Relaxed structures: FeN4

In FeN4, a fraction x of the Fe atoms was replaced by Ga. Every composition used one cell of 10 atoms with 2 of these sites, and the atoms and the lattice relaxed.

GaFeN8 (P-1), unstable to distortion according to a learned potential, relaxed in PBEsol:
{"group": "P-1", "cell": {"a": 3.944, "b": 4.629, "c": 4.72, "alpha": 74.21, "beta": 70.66, "gamma": 86.45}, "sites": [["Fe", "1h", 0.5, 0.5, 0.5], ["Ga", "1a", 0, 0, 0], ["N", "2i", 0.0044, 0.4521, 0.8572], ["N", "2i", 0.2538, 0.1078, 0.2552], ["N", "2i", 0.2568, 0.3965, 0.2564], ["N", "2i", 0.4939, 0.941, 0.3723]]}

GaN4 (P-1), relaxed in r2SCAN (doubtful: two programs disagree under PBEsol):
{"group": "P-1", "cell": {"a": 3.048, "b": 4.189, "c": 5.416, "alpha": 78.04, "beta": 89.97, "gamma": 68.72}, "sites": [["Ga", "1a", 0, 0, 0], ["N", "2i", 0.2466, 0.507, 0.2411], ["N", "2i", 0.3845, 0.2299, 0.1894]]}

GaN4 (P-1), relaxed in PBEsol (doubtful: two programs disagree under PBEsol):
{"group": "P-1", "cell": {"a": 3.041, "b": 4.202, "c": 5.597, "alpha": 100.97, "beta": 90.04, "gamma": 111.16}, "sites": [["Ga", "1a", 0, 0, 0], ["N", "2i", 0.2444, 0.4873, 0.2326], ["N", "2i", 0.382, 0.7644, 0.1805]]}
